Relaxed structures: GeSi2

Films of GeSi2 were cut with (010) or (100) faces. Hydrogen caps every broken bond. Indices refer to the conventional cell of the ordered crystal (P21/m). On the cubic axes of the simpler crystal in which Si and Ge aren't told apart, (010) is of the type {110} and (100) is of the type {100}. The in-plane lattice was held at the bulk's, and all atoms relaxed.

GeSi2 (P21/m), relaxed in HSE06:
{"group": "P2_1/m", "cell": {"a": 5.505, "b": 3.901, "c": 11.707, "beta": 90.0}, "sites": [["Ge", "2e", 0.368, 0.25, 0.5006], ["Ge", "2e", 0.3786, 0.25, 0.1654], ["Si", "2e", 0.1209, 0.25, 0.6699], ["Si", "2e", 0.1216, 0.25, 0.3315], ["Si", "2e", 0.1219, 0.25, 0.9987], ["Si", "2e", 0.3675, 0.25, 0.8341]]}

GeSi2 (P21/m), relaxed in r2SCAN:
{"group": "P2_1/m", "cell": {"a": 5.502, "b": 3.901, "c": 11.705, "beta": 90.0}, "sites": [["Ge", "2e", 0.3682, 0.25, 0.5006], ["Ge", "2e", 0.3783, 0.25, 0.1655], ["Si", "2e", 0.1212, 0.25, 0.6697], ["Si", "2e", 0.1217, 0.25, 0.3316], ["Si", "2e", 0.1221, 0.25, 0.9987], ["Si", "2e", 0.368, 0.25, 0.834]]}

GeSi2 (P21/m), relaxed in r2SCAN+rVV10:
{"group": "P2_1/m", "cell": {"a": 5.49, "b": 3.892, "c": 11.681, "beta": 90.0}, "sites": [["Ge", "2e", 0.3683, 0.25, 0.5006], ["Ge", "2e", 0.3782, 0.25, 0.1655], ["Si", "2e", 0.1212, 0.25, 0.6696], ["Si", "2e", 0.1217, 0.25, 0.3317], ["Si", "2e", 0.1222, 0.25, 0.9987], ["Si", "2e", 0.3681, 0.25, 0.834]]}

The (010) surface of GeSi2 (P21/m), 7.8 Å film, hydrogen-capped, relaxed in HSE06:
36
Lattice="11.7072 0 0 -0.0002 5.5047 0 0 0 21.3926" pbc="T T F"
H 1.928 2.93 6.519
H 5.864 2.879 6.474
H 9.768 2.871 6.566
H 0.003 5.313 6.613
H 3.851 5.297 6.607
H 7.853 5.279 6.617
Ge 5.863 2.012 7.747
Si 3.883 0.682 7.807
Si 7.841 0.674 7.811
Si 11.69 0.687 7.822
Si 9.761 2.014 7.789
Ge 1.937 2.063 7.792
Ge 9.765 3.423 9.727
Si 1.946 3.485 9.718
Ge 5.848 3.47 9.706
Si 0.014 4.828 9.734
Si 3.873 4.837 9.726
Si 7.82 4.835 9.735
Si 3.887 0.669 11.658
Si 7.834 0.667 11.667
Si 11.694 0.677 11.659
Ge 5.859 2.034 11.687
Si 9.761 2.02 11.675
Ge 1.942 2.081 11.666
Ge 9.77 3.442 13.6
Si 1.946 3.491 13.603
Ge 5.844 3.493 13.645
Si 0.017 4.818 13.571
Si 3.866 4.831 13.582
Si 7.824 4.823 13.586
H 3.854 0.226 14.775
H 7.856 0.207 14.786
H 11.704 0.192 14.78
H 1.939 2.634 14.826
H 5.843 2.626 14.918
H 9.779 2.575 14.874

The (010) surface of GeSi2 (P21/m), 7.8 Å film, hydrogen-capped, relaxed in PBEsol:
36
Lattice="11.6945 0 0 -0.0002 5.4901 0 0 0 21.3926" pbc="T T F"
H 1.926 2.938 6.522
H 5.858 2.886 6.477
H 9.758 2.883 6.562
H 7.841 5.25 6.613
H 0.007 5.284 6.608
H 3.845 5.27 6.603
Si 3.879 0.68 7.811
Si 7.831 0.671 7.815
Si 11.679 0.685 7.825
Ge 5.856 2.007 7.754
Si 9.751 2.011 7.792
Ge 1.935 2.059 7.798
Ge 9.755 3.414 9.728
Si 1.944 3.475 9.72
Ge 5.842 3.461 9.708
Si 0.013 4.815 9.736
Si 3.869 4.824 9.728
Si 7.811 4.822 9.736
Si 3.883 0.668 11.656
Si 7.825 0.666 11.664
Si 11.681 0.675 11.657
Ge 5.853 2.029 11.685
Si 9.75 2.015 11.672
Ge 1.94 2.076 11.664
Ge 9.759 3.431 13.594
Si 1.943 3.479 13.601
Ge 5.838 3.483 13.639
Si 0.015 4.806 13.568
Si 3.863 4.819 13.578
Si 7.815 4.81 13.581
H 3.853 0.24 14.779
H 7.849 0.22 14.79
H 11.687 0.206 14.784
H 1.937 2.608 14.83
H 5.836 2.604 14.915
H 9.768 2.553 14.871

The (010) surface of GeSi2 (P21/m), 7.8 Å film, hydrogen-capped, relaxed in r2SCAN:
36
Lattice="11.7049 0.0001 0 -0.0002 5.5018 0 0 0 21.3926" pbc="T T F"
H 1.929 2.927 6.529
H 5.862 2.88 6.487
H 9.766 2.876 6.57
H 0.005 5.312 6.613
H 3.852 5.298 6.607
H 7.847 5.28 6.617
Si 3.884 0.682 7.809
Si 7.837 0.675 7.812
Si 11.689 0.687 7.822
Ge 5.861 2.011 7.754
Si 9.759 2.016 7.791
Ge 1.937 2.06 7.798
Ge 9.762 3.423 9.727
Si 1.946 3.481 9.719
Ge 5.847 3.468 9.708
Si 0.013 4.824 9.734
Si 3.874 4.833 9.727
Si 7.817 4.832 9.735
Si 3.887 0.67 11.658
Si 7.831 0.669 11.666
Si 11.692 0.678 11.659
Ge 5.857 2.034 11.685
Si 9.758 2.021 11.673
Ge 1.942 2.079 11.666
Ge 9.767 3.442 13.595
Si 1.945 3.486 13.601
Ge 5.844 3.491 13.638
Si 0.016 4.815 13.57
Si 3.867 4.827 13.58
Si 7.821 4.82 13.584
H 3.858 0.222 14.775
H 7.852 0.204 14.786
H 11.7 0.19 14.78
H 1.939 2.626 14.823
H 5.843 2.621 14.906
H 9.775 2.575 14.863

The (010) surface of GeSi2 (P21/m), 7.8 Å film, hydrogen-capped, relaxed in r2SCAN+rVV10:
36
Lattice="11.6807 0 0 -0.0002 5.4896 0 0 0 21.3926" pbc="T T F"
H 1.926 2.931 6.533
H 5.85 2.886 6.492
H 9.746 2.881 6.572
H 0.006 5.29 6.615
H 3.845 5.277 6.609
H 7.829 5.258 6.619
Si 3.876 0.679 7.808
Si 7.821 0.672 7.812
Si 11.665 0.683 7.821
Ge 5.849 2.01 7.756
Si 9.739 2.015 7.79
Ge 1.934 2.057 7.798
Ge 9.742 3.414 9.728
Si 1.942 3.472 9.721
Ge 5.835 3.46 9.709
Si 0.012 4.814 9.735
Si 3.866 4.823 9.728
Si 7.801 4.821 9.735
Si 3.88 0.669 11.657
Si 7.814 0.666 11.665
Si 11.668 0.675 11.658
Ge 5.845 2.03 11.683
Si 9.738 2.017 11.672
Ge 1.938 2.076 11.665
Ge 9.747 3.432 13.594
Si 1.942 3.475 13.603
Ge 5.832 3.48 13.637
Si 0.015 4.806 13.571
Si 3.86 4.818 13.581
Si 7.805 4.811 13.584
H 3.852 0.231 14.773
H 7.835 0.213 14.784
H 11.674 0.199 14.778
H 1.935 2.609 14.821
H 5.831 2.604 14.901
H 9.755 2.559 14.86

The (100) surface of GeSi2 (P21/m), 11.0 Å film, hydrogen-capped, relaxed in HSE06:
36
Lattice="11.7072 0 0 0 3.9013 0 0 0 24.4874" pbc="T T F"
H 5.842 0.201 6.516
H 9.786 0.201 6.501
H 9.786 1.75 6.501
H 5.842 1.75 6.516
H 1.933 0.169 6.58
H 1.933 1.782 6.58
Si 1.942 2.926 7.501
Ge 5.842 2.926 7.471
Ge 9.777 2.926 7.455
Si 0.016 2.926 8.84
Si 3.874 2.926 8.828
Si 7.817 2.926 8.816
Si 3.885 0.975 10.162
Si 7.835 0.975 10.152
Si 11.694 0.975 10.179
Ge 5.861 0.975 11.519
Si 9.756 0.975 11.512
Ge 1.944 0.975 11.581
Ge 9.762 2.926 12.907
Si 1.95 2.926 12.976
Ge 5.846 2.926 12.968
Si 0.012 2.926 14.309
Si 3.872 2.926 14.335
Si 7.821 2.926 14.326
Si 11.69 0.975 15.647
Si 3.89 0.975 15.671
Si 7.833 0.975 15.66
Ge 1.93 0.975 17.032
Ge 5.864 0.975 17.016
Si 9.765 0.975 16.986
H 9.774 2.119 17.907
H 9.774 3.733 17.907
H 1.92 2.152 17.987
H 5.865 2.151 17.972
H 1.92 3.7 17.987
H 5.865 3.701 17.972

The (100) surface of GeSi2 (P21/m), 11.0 Å film, hydrogen-capped, relaxed in PBEsol:
36
Lattice="11.6945 0 0 0 3.8966 0 0 0 24.4874" pbc="T T F"
H 5.836 0.225 6.536
H 9.776 0.226 6.521
H 5.836 1.723 6.536
H 9.776 1.722 6.521
H 1.93 0.189 6.589
H 1.93 1.759 6.589
Si 1.939 2.922 7.514
Ge 5.837 2.922 7.487
Ge 9.766 2.922 7.471
Si 3.871 2.922 8.838
Si 7.808 2.922 8.827
Si 0.016 2.922 8.851
Si 3.881 0.974 10.168
Si 7.826 0.974 10.159
Si 11.682 0.974 10.186
Ge 5.854 0.974 11.521
Si 9.746 0.974 11.515
Ge 1.943 0.974 11.582
Ge 9.751 2.922 12.905
Si 1.948 2.922 12.973
Ge 5.84 2.922 12.967
Si 0.011 2.922 14.302
Si 3.868 2.922 14.329
Si 7.813 2.922 14.319
Si 7.823 0.974 15.65
Si 11.678 0.974 15.637
Si 3.886 0.974 15.66
Ge 1.928 0.974 17.016
Ge 5.857 0.974 17.001
Si 9.755 0.974 16.973
H 9.764 2.138 17.898
H 9.764 3.707 17.898
H 1.918 2.174 17.967
H 5.858 2.174 17.952
H 1.918 3.671 17.967
H 5.858 3.671 17.952

The (100) surface of GeSi2 (P21/m), 11.0 Å film, hydrogen-capped, relaxed in r2SCAN:
36
Lattice="11.7049 0 0 0 3.9005 0 0 0 24.4874" pbc="T T F"
H 5.842 0.202 6.528
H 9.783 0.203 6.514
H 5.842 1.748 6.528
H 9.783 1.748 6.514
H 1.933 0.169 6.582
H 1.933 1.782 6.582
Si 1.942 2.925 7.503
Ge 5.842 2.925 7.478
Ge 9.773 2.925 7.463
Si 0.016 2.925 8.841
Si 3.874 2.925 8.829
Si 7.814 2.925 8.819
Si 3.885 0.975 10.164
Si 7.832 0.975 10.155
Si 11.693 0.975 10.181
Ge 5.859 0.975 11.521
Si 9.754 0.975 11.515
Ge 1.945 0.975 11.58
Ge 9.76 2.925 12.908
Si 1.95 2.925 12.972
Ge 5.845 2.925 12.967
Si 0.011 2.925 14.307
Si 3.873 2.925 14.332
Si 7.819 2.925 14.323
Si 11.688 0.975 15.647
Si 3.89 0.975 15.668
Si 7.83 0.975 15.659
Ge 1.931 0.975 17.024
Ge 5.862 0.975 17.009
Si 9.762 0.975 16.985
H 9.771 2.119 17.905
H 9.771 3.732 17.905
H 1.921 2.153 17.974
H 5.863 2.152 17.96
H 1.921 3.698 17.974
H 5.863 3.698 17.96

The (100) surface of GeSi2 (P21/m), 11.0 Å film, hydrogen-capped, relaxed in r2SCAN+rVV10:
36
Lattice="11.6807 0 0 0 3.8924 0 0 0 24.4874" pbc="T T F"
H 5.83 0.204 6.532
H 9.762 0.204 6.518
H 5.83 1.742 6.532
H 9.762 1.742 6.518
H 1.929 0.171 6.584
H 1.929 1.775 6.584
Si 1.938 2.919 7.505
Ge 5.83 2.919 7.483
Ge 9.753 2.919 7.468
Si 0.016 2.919 8.845
Si 3.867 2.919 8.833
Si 7.798 2.919 8.824
Si 3.877 0.973 10.168
Si 7.815 0.973 10.159
Si 11.669 0.973 10.184
Ge 5.847 0.973 11.522
Si 9.734 0.973 11.517
Ge 1.941 0.973 11.581
Ge 9.739 2.919 12.907
Si 1.946 2.919 12.971
Ge 5.833 2.919 12.965
Si 0.011 2.919 14.304
Si 3.865 2.919 14.328
Si 7.803 2.919 14.32
Si 11.664 0.973 15.643
Si 3.882 0.973 15.663
Si 7.814 0.973 15.654
Ge 1.927 0.973 17.019
Ge 5.85 0.973 17.004
Si 9.742 0.973 16.982
H 9.751 2.117 17.904
H 9.751 3.722 17.904
H 1.918 2.151 17.97
H 5.85 2.15 17.956
H 1.918 3.688 17.97
H 5.85 3.688 17.956
